Cubic CoNi5Te8 from first principles

This crystal was built from CoNi5S8 (F-43m) by replacing S by Te.

r2SCAN: meta-GGA DFT (VASP), gave the structure
HSE06: hybrid DFT (VASP), at the r2SCAN geometry
PBEsol: plane-wave DFT (VASP), relaxed for itself
SevenNet-l3i5: machine-learned potential, relaxed for itself

Computing times, on virtual CPUs of a shared Intel Xeon server
Method | k-points | One run
r2SCAN (VASP) | 5×5×5 | not given
r2SCAN (GPAW) | 5×5×5 | 27 min on 8 CPUs
PBEsol (VASP) | 5×5×5 | not given
mBEEF (VASP) | 5×5×5 | not given
LAK (VASP) | 5×5×5 | not given
HSE06 (VASP) | 6×6×6 | not given
SevenNet-l3i5 | n/a | 1.2 s on 1 CPU
One run is the wall time to compute the 14-atom cell from scratch, at fixed geometry with those k-points, plus any analysis of its bands, orbitals and charges, which differs between methods. HSE06 (VASP) takes its exact exchange from every second k-point along each axis.

The properties listed below are for a state with no moment on Co or Ni. HSE06 tends to make a metal's bands too wide and its moments too large, so a GGA is often nearer to measurement. The density of states is a broadened average over interpolated bands, and can be 20% or more from the value at the Fermi level itself.

data_CoNi5Te8
_symmetry_space_group_name_H-M 'F-43m'
_symmetry_Int_Tables_number 216
_cell_length_a 10.627
_cell_length_b 10.627
_cell_length_c 10.627
_cell_angle_alpha 90
_cell_angle_beta 90
_cell_angle_gamma 90
loop_
_atom_site_label
_atom_site_fract_x
_atom_site_fract_y
_atom_site_fract_z
Te1 0.1184 0.1184 0.6184
Te2 0.133 0.133 0.133
Co1 0.25 0.25 0.75
Ni1 0 0 0
Ni2 0.1251 0.1251 0.3749

Method | Formation energy (eV/atom) | Volume per atom (Å³) | Bulk modulus (GPa) | Density of states within 0.4 eV of E_F (states/eV per atom)
r2SCAN | −0.193 | 21.43 | n/a | 0.60
HSE06 | n/a | n/a | n/a | 0.43
PBEsol | −0.216 | 20.81 | n/a | 0.62
SevenNet-l3i5 | −0.209 | 21.86 | 90 | n/a

It has no band gap in r2SCAN, and the states at the Fermi level are mainly Ni d and Te p. It has none in HSE06 either. PBEsol+DMFT in the program w2dynamics has no result, as it moved more charge than its fixed density allows.

At 0 K, SevenNet-l3i5 finds no imaginary vibration at the zone centre.